Relaxed structures: NbRuGe

Films of NbRuGe with (11-20) faces were cut to different thicknesses. Each has the bulk's composition, and bare surfaces. Indices refer to the conventional cell of the ordered crystal (P-6m2). The in-plane lattice was held at the bulk's, and all atoms relaxed.

NbRuGe (P-6m2), relaxed in r2SCAN+D3(BJ)+SOC:
{"group": "P-6m2", "cell": {"a": 4.253, "c": 2.901}, "sites": [["Ge", "1f", "2/3", "1/3", 0.5], ["Nb", "1a", 0, 0, 0], ["Ru", "1d", "1/3", "2/3", 0.5]]}

The (11-20) surface of NbRuGe (P-6m2), 4.2 Å film, relaxed in r2SCAN:
6
Lattice="2.9177 0 0 0 7.3948 0 0 0 15.1249" pbc="T T F"
Ge 1.459 5.945 6.169
Ru 1.459 1.484 6.561
Nb 0 3.663 6.985
Nb 0 7.36 8.14
Ru 1.459 5.181 8.564
Ge 1.459 2.248 8.956

The (11-20) surface of NbRuGe (P-6m2), 4.2 Å film, relaxed in PBEsol:
6
Lattice="2.896 0 0 0 7.3607 0 0 0 15.1249" pbc="T T F"
Ge 1.448 5.949 6.181
Ru 1.448 1.45 6.577
Nb 0 3.642 6.948
Nb 0 7.323 8.177
Ru 1.448 5.131 8.548
Ge 1.448 2.268 8.944

The (11-20) surface of NbRuGe (P-6m2), 4.2 Å film, relaxed in r2SCAN+D3(BJ)+SOC:
6
Lattice="2.9009 0 0 0 7.3665 0 0 0 15.1249" pbc="T T F"
Ge 1.45 5.938 6.175
Ru 1.45 1.464 6.557
Nb 0 3.648 6.958
Nb 0 7.332 8.167
Ru 1.45 5.147 8.568
Ge 1.45 2.255 8.95

The (11-20) surface of NbRuGe (P-6m2), 6.4 Å film, relaxed in r2SCAN:
9
Lattice="2.9177 0 0 0 7.3948 0 0 0 17.2498" pbc="T T F"
Ge 1.459 6.064 6.183
Ru 1.459 1.167 6.62
Nb 0 3.711 6.786
Nb 0 0.017 8.625
Ge 1.459 2.475 8.625
Ru 1.459 5.204 8.625
Nb 0 3.711 10.464
Ru 1.459 1.167 10.63
Ge 1.459 6.064 11.067

The (11-20) surface of NbRuGe (P-6m2), 6.4 Å film, relaxed in PBEsol:
9
Lattice="2.896 0 0 0 7.3607 0 0 0 17.2498" pbc="T T F"
Ge 1.448 6.048 6.213
Ru 1.448 1.176 6.622
Nb 0 3.678 6.772
Nb 0 0.012 8.625
Ge 1.448 2.471 8.625
Ru 1.448 5.155 8.625
Nb 0 3.678 10.478
Ru 1.448 1.176 10.628
Ge 1.448 6.048 11.037

The (11-20) surface of NbRuGe (P-6m2), 6.4 Å film, relaxed in r2SCAN+D3(BJ)+SOC:
9
Lattice="2.9009 0 0 0 7.3665 0 0 0 17.2498" pbc="T T F"
Ge 1.45 6.047 6.19
Ru 1.45 1.172 6.612
Nb 0 3.691 6.77
Nb 0 0.012 8.625
Ge 1.45 2.465 8.625
Ru 1.45 5.168 8.625
Nb 0 3.691 10.479
Ru 1.45 1.172 10.638
Ge 1.45 6.047 11.06

The (11-20) surface of NbRuGe (P-6m2), 8.5 Å film, relaxed in r2SCAN:
12
Lattice="2.9177 0 0 0 7.3948 0 0 0 19.3747" pbc="T T F"
Ge 1.459 6.083 6.294
Ru 1.459 1.281 6.582
Nb 0 3.712 6.649
Nb 0 7.388 8.511
Ru 1.459 4.944 8.637
Ge 1.459 2.473 8.667
Ru 1.459 1.247 10.737
Ge 1.459 6.171 10.707
Nb 0 3.691 10.864
Nb 0 0.015 12.726
Ru 1.459 4.979 12.793
Ge 1.459 2.385 13.081

The (11-20) surface of NbRuGe (P-6m2), 8.5 Å film, relaxed in PBEsol:
12
Lattice="2.896 0 0 0 7.3607 0 0 0 19.3747" pbc="T T F"
Ge 1.448 6.058 6.31
Ru 1.448 1.269 6.593
Nb 0 3.672 6.665
Nb 0 0.002 8.527
Ru 1.448 4.931 8.634
Ge 1.448 2.47 8.674
Ru 1.448 1.251 10.74
Ge 1.448 6.15 10.7
Nb 0 3.683 10.847
Nb 0 7.352 12.71
Ru 1.448 4.949 12.781
Ge 1.448 2.378 13.065

The (11-20) surface of NbRuGe (P-6m2), 8.5 Å film, relaxed in r2SCAN+D3(BJ)+SOC:
12
Lattice="2.9009 0 0 0 7.3665 0 0 0 19.3747" pbc="T T F"
Ge 1.45 6.061 6.294
Ru 1.45 1.274 6.579
Nb 0 3.696 6.646
Nb 0 7.36 8.518
Ru 1.45 4.928 8.637
Ge 1.45 2.463 8.667
Ru 1.45 1.244 10.737
Ge 1.45 6.146 10.708
Nb 0 3.677 10.856
Nb 0 0.013 12.729
Ru 1.45 4.958 12.796
Ge 1.45 2.378 13.081

The (11-20) surface of NbRuGe (P-6m2), 10.6 Å film, relaxed in r2SCAN:
15
Lattice="2.9177 0 0 0 7.3948 0 0 0 21.4996" pbc="T T F"
Ge 1.459 6.082 6.259
Ru 1.459 1.259 6.577
Nb 0 3.706 6.671
Nb 0 7.382 8.528
Ru 1.459 4.973 8.623
Ge 1.459 2.453 8.669
Ru 1.459 1.212 10.75
Nb 0 3.74 10.75
Ge 1.459 6.193 10.75
Ge 1.459 2.453 12.83
Ru 1.459 4.973 12.877
Nb 0 7.382 12.972
Nb 0 3.706 14.829
Ru 1.459 1.259 14.922
Ge 1.459 6.082 15.241

The (11-20) surface of NbRuGe (P-6m2), 10.6 Å film, relaxed in PBEsol:
15
Lattice="2.896 0 0 0 7.3607 0 0 0 21.4996" pbc="T T F"
Ge 1.448 6.056 6.281
Ru 1.448 1.247 6.597
Nb 0 3.667 6.684
Nb 0 7.352 8.546
Ru 1.448 4.954 8.627
Ge 1.448 2.452 8.68
Ru 1.448 1.215 10.75
Nb 0 3.73 10.75
Ge 1.448 6.167 10.75
Ge 1.448 2.452 12.819
Ru 1.448 4.954 12.872
Nb 0 7.352 12.954
Nb 0 3.667 14.816
Ru 1.448 1.247 14.902
Ge 1.448 6.056 15.219

The (11-20) surface of NbRuGe (P-6m2), 10.6 Å film, relaxed in r2SCAN+D3(BJ)+SOC:
15
Lattice="2.9009 0 0 0 7.3665 0 0 0 21.4996" pbc="T T F"
Ge 1.45 6.062 6.264
Ru 1.45 1.253 6.58
Nb 0 3.69 6.667
Nb 0 7.352 8.539
Ru 1.45 4.954 8.625
Ge 1.45 2.445 8.671
Ru 1.45 1.211 10.75
Nb 0 3.725 10.75
Ge 1.45 6.168 10.75
Ge 1.45 2.445 12.828
Ru 1.45 4.954 12.874
Nb 0 7.352 12.96
Nb 0 3.69 14.832
Ru 1.45 1.253 14.92
Ge 1.45 6.062 15.236
